Relaxed structures: Ga2AsSb

One point defect at a time was put into Ga2AsSb: Sb-on-Ga antisite (next to 4 As); Sb vacancy (site 1 of 2); H interstitial. The perfect cell has 32 atoms. Its lattice was held, and the atoms relaxed.

A neutral Sb-on-Ga antisite (next to 4 As) in Ga2AsSb (R3m), 32-atom cell, relaxed in PBEsol (VASP):
{"group": "R3m", "cell": {"a": 8.342, "c": 40.841}, "sites": [["As", "3a", 0, 0, 0.0655], ["As", "3a", 0, 0, 0.8099], ["As", "9b", 0.0371, 0.5185, 0.0639], ["As", "9b", 0.1669, 0.3339, 0.1447], ["Ga", "3a", 0, 0, 0.0054], ["Ga", "3a", 0, 0, 0.2474], ["Ga", "3a", 0, 0, 0.4961], ["Ga", "9b", 0.0007, 0.5004, 0.2511], ["Ga", "9b", 0.0046, 0.5023, 0.7516], ["Ga", "9b", 0.0071, 0.5036, 0.0041], ["Ga", "9b", 0.1669, 0.3337, 0.8286], ["Sb", "3a", 0, 0, 0.3115], ["Sb", "3a", 0, 0, 0.5609], ["Sb", "3a", 0, 0, 0.7441], ["Sb", "9b", 0.0002, 0.5001, 0.3157], ["Sb", "9b", 0.0048, 0.5024, 0.56]]}

A neutral Sb vacancy (site 1 of 2) in Ga2AsSb (R3m), 32-atom cell, relaxed in PBEsol (VASP):
{"group": "R3m", "cell": {"a": 8.342, "c": 40.841}, "sites": [["As", "3a", 0, 0, 0.0645], ["As", "3a", 0, 0, 0.8106], ["As", "9b", 0.0002, 0.5001, 0.0653], ["As", "9b", 0.006, 0.503, 0.8116], ["Ga", "3a", 0, 0, 0.0029], ["Ga", "3a", 0, 0, 0.248], ["Ga", "3a", 0, 0, 0.4874], ["Ga", "3a", 0, 0, 0.7504], ["Ga", "9b", 0.0001, 0.5, 0.7504], ["Ga", "9b", 0.0002, 0.5001, 0.0052], ["Ga", "9b", 0.006, 0.503, 0.4982], ["Ga", "9b", 0.0613, 0.5306, 0.2475], ["Sb", "3a", 0, 0, 0.3136], ["Sb", "9b", 0.0045, 0.5023, 0.3131], ["Sb", "9b", 0.0117, 0.5058, 0.5628]]}

A neutral H interstitial in Ga2AsSb (R3m), 32-atom cell, relaxed in PBEsol (VASP):
33
Lattice="8.3422 0 0 4.1711 -7.2245 0 0 -4.8164 -13.6136" pbc="T T T"
Ga 6.251 -8.339 -13.468
Ga 4.527 -5.014 -13.544
Ga 8.268 -4.845 -13.468
Ga 10.428 -8.421 -13.449
H 7.223 -11.387 -13.055
As 10.48 -10.808 -12.652
As 4.179 -7.273 -12.652
As 8.346 -7.219 -12.681
As 5.876 -10.609 -12.551
Ga 4.176 -7.206 -10.185
Ga 8.334 -7.212 -10.215
Ga 6.25 -3.614 -10.185
Ga 6.209 -10.802 -10.123
As 8.33 -9.62 -9.48
As 2.075 -6.004 -9.48
As 6.26 -6.015 -9.456
As 4.136 -9.605 -9.422
Ga 4.163 -9.62 -6.987
Ga 8.334 -9.629 -7.028
Ga 2.085 -6.004 -7.028
Ga 6.264 -6.017 -7.006
Sb 6.259 -8.424 -6.053
Sb 10.417 -8.415 -6.089
Sb 4.174 -4.81 -6.071
Sb 8.346 -4.809 -6.053
Ga 10.476 -8.449 -3.481
Ga 4.185 -4.817 -3.443
Ga 8.371 -4.821 -3.426
Ga 2.111 -1.215 -3.426
Sb 4.193 -7.225 -2.49
Sb 8.398 -7.249 -2.525
Sb 2.108 -3.618 -2.471
Sb 6.274 -3.619 -2.49
